Tetragonal Y2AuPd3 from first principles

This crystal was built from Y2AuAg3 (P4mm) by replacing Ag by Pd.

We optimised the atoms and lattice with plane-wave PBEsol in our DFT code, keeping the symmetry. For comparison we relaxed it with the hybrid HSE06 (our DFT code), the machine-learned potential SevenNet-0 and r2SCAN (our DFT code).

Computing times, on virtual CPUs of a shared AMD EPYC server
Method | k-points | One run
PBEsol (our DFT code) | 10×10×4 | 38 s on 1 CPU
r2SCAN (our DFT code) | 10×10×4 | 42 s on 1 CPU
TM (VASP) | 10×10×4 | not given
HSE06 (our DFT code) | 8×8×3 | 60 s on 4 CPUs
HSE12 (our DFT code) | 8×8×3 | 65 s on 4 CPUs
SevenNet-0 | n/a | under 1 s on 1 CPU
One run is the wall time to compute the 6-atom cell from scratch, at fixed geometry with those k-points, plus any analysis of its bands, orbitals and charges, which differs between methods.

PBEsol: This metal's shear constants change too much with the k-mesh or smearing to give. HSE06 tends to make a metal's bands too wide and its moments too large, so a GGA is often nearer to measurement. The density of states is a broadened average over interpolated bands, and can be 20% or more from the value at the Fermi level itself.

data_Y2AuPd3
_symmetry_space_group_name_H-M 'P4mm'
_symmetry_Int_Tables_number 99
_cell_length_a 3.571
_cell_length_b 3.571
_cell_length_c 8.898
_cell_angle_alpha 90
_cell_angle_beta 90
_cell_angle_gamma 90
loop_
_atom_site_label
_atom_site_fract_x
_atom_site_fract_y
_atom_site_fract_z
Y1 0 0 0.986
Y2 0.5 0.5 0.4978
Pd1 0 0 0.3261
Pd2 0 0 0.6609
Pd3 0.5 0.5 0.8262
Au1 0.5 0.5 0.1624

Property | PBEsol | HSE06 | SevenNet-0 | r2SCAN
Formation energy (eV/atom) | −0.787 | −0.956 | −0.855 | −0.846
Volume per atom (Å³) | 18.91 | 19.64 | 19.96 | 19.54
Bulk modulus (GPa) | 117 | 103 | 100 | 108
Density of states at E_F (states/eV per atom) | 0.43 | 0.31 | n/a | 0.38
Highest phonon at Γ (cm⁻¹) | 173 | 167 | 160 | 169

It has no band gap in PBEsol. It has none in HSE06 or HSE12 either. With 13×13×5 k-points in place of 10×10×4, PBEsol gives a density of states at E_F of 0.50 states/eV per atom.

At 0 K, PBEsol finds no imaginary vibration at the zone centre, though SevenNet-0 finds a vibration that is very soft or unstable.